Computed properties of SrCaIr3O8 (R3m)

This crystal was derived from Ca2Ir3O8 (R-3m; itself made from Ca2Pt3O8 by substitution) by replacing 50% of the Ca by Sr in an ordered pattern.

Our DFT code relaxed the cell in PBEsol, with our DFT code's soft PAW datasets, plane waves to 420 eV, Gaussian smearing of 0.1 eV. A copy was also relaxed with the machine-learned potential SevenNet-0.

Computing times, on virtual CPUs of a shared Intel Xeon (Granite Rapids) server
Method | k-points | One run
PBEsol (our DFT code) | 7×7×7 | 41 s on 1 CPU
LAK (VASP) | 7×7×7 | not given
SevenNet-0 | n/a | under 1 s on 1 CPU
One run is the wall time to compute the 13-atom cell from scratch, at fixed geometry with those k-points, plus any analysis of its bands, orbitals and charges, which differs between methods.

The density of states is a broadened average over interpolated bands, and can be 20% or more from the value at the Fermi level itself. A review of the runs doubts the density of states, as the average over energy may be far from the value at the Fermi level itself, and can even change the other way.

Trigonal, R3m (No. 160, hexagonal axes), with a = 6.300 Å, c = 15.156 Å
O 3a (0, 0, 0.6065), 3a (0, 0, 0.3938), 9b (0.2868, 0.1434, 0.2661), 9b (0.3639, 0.1819, 0.0652)
Sr 3a (0, 0, 0.8562)
Ca 3a (0, 0, 0.1469)
Ir 9b (0.0002, 0.5001, 0.0009)

At 0 K, SevenNet-0 finds no imaginary vibration at the zone centre. Its PBEsol energy of mixing from Ca2Ir3O8 and Sr2Ir3O8 in the R-3m structure is +3 meV/atom.

Formation energy (eV/atom): PBEsol gives −1.510, SevenNet-0 gives −1.469
Volume per atom (Å³): PBEsol gives 13.36, SevenNet-0 gives 13.89
Bulk modulus (GPa): SevenNet-0 gives 100
Density of states within 0.4 eV of E_F (states/eV per atom): PBEsol gives 0.47

It has no band gap in PBEsol, and the states at the Fermi level are mainly Ir d and O p.